Relaxed structures: RuIr

In RuIr, one Ru atom in 16 was replaced by Ni or Pt. All runs used one cell of 32 atoms, in which the atoms and the lattice relaxed.

RuIr (R-3m), relaxed in r2SCAN (VASP):
{"group": "R-3m", "cell": {"a": 2.7, "c": 13.239}, "sites": [["Ir", "3a", 0, 0, 0], ["Ru", "3b", 0, 0, 0.5]]}

Ni substituting for Ru in RuIr (R-3m), 1 in 16, relaxed in r2SCAN (VASP):
{"group": "R-3m", "cell": {"a": 10.78, "c": 13.216}, "sites": [["Ir", "3a", 0, 0, 0], ["Ir", "9e", 0, 0.5, 0], ["Ir", "18f", 0, 0.2498, 0], ["Ir", "18h", 0.0832, 0.1664, 0.6664], ["Ni", "3b", 0, 0, 0.5], ["Ru", "9d", 0, 0.5, 0.5], ["Ru", "18g", 0, 0.2494, 0.5], ["Ru", "18h", 0.0831, 0.1661, 0.1667]]}

Ni substituting for Ru in RuIr (R-3m), 1 in 16, relaxed in PBEsol (Quantum ESPRESSO):
{"group": "R-3m", "cell": {"a": 10.719, "c": 13.131}, "sites": [["Ir", "3a", 0, 0, 0], ["Ir", "9e", 0, 0.5, 0], ["Ir", "18f", 0, 0.2498, 0], ["Ir", "18h", 0.0832, 0.1665, 0.6665], ["Ni", "3b", 0, 0, 0.5], ["Ru", "9d", 0, 0.5, 0.5], ["Ru", "18g", 0, 0.2494, 0.5], ["Ru", "18h", 0.0831, 0.1662, 0.1667]]}

Pt substituting for Ru in RuIr (R-3m), 1 in 16, relaxed in r2SCAN (VASP):
{"group": "R-3m", "cell": {"a": 10.812, "c": 13.254}, "sites": [["Ir", "3a", 0, 0, 0], ["Ir", "9e", 0, 0.5, 0], ["Ir", "18f", 0, 0.2498, 0], ["Ir", "18h", 0.084, 0.1679, 0.6683], ["Pt", "3b", 0, 0, 0.5], ["Ru", "9d", 0, 0.5, 0.5], ["Ru", "18g", 0, 0.2522, 0.5], ["Ru", "18h", 0.0834, 0.1669, 0.1667]]}
